Relaxed structures: BaTiO3

In BaTiO3, one Ba atom in 8 was replaced by Sc, Sr or Cs. All runs used one cell of 40 atoms, in which the atoms and the lattice relaxed.

Sc substituting for Ba in BaTiO3 (P4mm), 1 in 8, relaxed in r2SCAN:
{"group": "I4mm", "cell": {"a": 11.215, "c": 8.246}, "sites": [["Ba", "2a", 0, 0, 0.8025], ["Ba", "4b", 0, 0.5, 0.2918], ["Ba", "8c", 0.2487, 0.2487, 0.2908], ["O", "8c", 0.1161, 0.1161, 0.5153], ["O", "8c", 0.1258, 0.1258, 0.0271], ["O", "8d", 0, 0.2463, 0.2728], ["O", "8d", 0, 0.248, 0.7697], ["O", "16e", 0.1251, 0.3726, 0.5305], ["Sc", "2a", 0, 0, 0.3996], ["Ti", "8d", 0, 0.2427, 0.0532], ["Ti", "8d", 0, 0.2569, 0.5487]]}

Sc substituting for Ba in BaTiO3 (P4mm), 1 in 8, relaxed in PBEsol:
{"group": "I4mm", "cell": {"a": 11.167, "c": 8.113}, "sites": [["Ba", "2a", 0, 0, 0.803], ["Ba", "4b", 0, 0.5, 0.2906], ["Ba", "8c", 0.2486, 0.2486, 0.2899], ["O", "8c", 0.1162, 0.1162, 0.5152], ["O", "8c", 0.1259, 0.1259, 0.0278], ["O", "8d", 0, 0.2476, 0.2752], ["O", "8d", 0, 0.2477, 0.7729], ["O", "16e", 0.1252, 0.3728, 0.5305], ["Sc", "2a", 0, 0, 0.3976], ["Ti", "8d", 0, 0.2434, 0.0507], ["Ti", "8d", 0, 0.2566, 0.5469]]}
